Relaxed structures: NaSbTe2

A uniaxial stress strained NaSbTe2 along [0001]. Positive strain is tensile. Indices refer to the conventional cell of the ordered crystal (R-3m). The atoms and the rest of the lattice relaxed, so that the only stress is the imposed one.

NaSbTe2 (R-3m), +1.2% uniaxial strain along [0001], relaxed in PBEsol (VASP):
{"group": "R-3m", "cell": {"a": 4.344, "c": 22.802}, "sites": [["Na", "3a", 0, 0, 0], ["Sb", "3b", 0, 0, 0.5], ["Te", "6c", 0, 0, 0.2435]]}

NaSbTe2 (R-3m), +2.4% uniaxial strain along [0001], relaxed in PBEsol (VASP):
{"group": "R-3m", "cell": {"a": 4.332, "c": 23.072}, "sites": [["Na", "3a", 0, 0, 0], ["Sb", "3b", 0, 0, 0.5], ["Te", "6c", 0, 0, 0.243]]}

NaSbTe2 (R-3m), +3.6% uniaxial strain along [0001], relaxed in PBEsol (VASP):
{"group": "R-3m", "cell": {"a": 4.321, "c": 23.343}, "sites": [["Na", "3a", 0, 0, 0], ["Sb", "3b", 0, 0, 0.5], ["Te", "6c", 0, 0, 0.2426]]}

NaSbTe2 (R-3m), +3.6% uniaxial strain along [0001], other dimensions held, relaxed in PBEsol (VASP):
{"group": "R-3m", "cell": {"a": 4.357, "c": 23.343}, "sites": [["Na", "3a", 0, 0, 0], ["Sb", "3b", 0, 0, 0.5], ["Te", "6c", 0, 0, 0.2421]]}
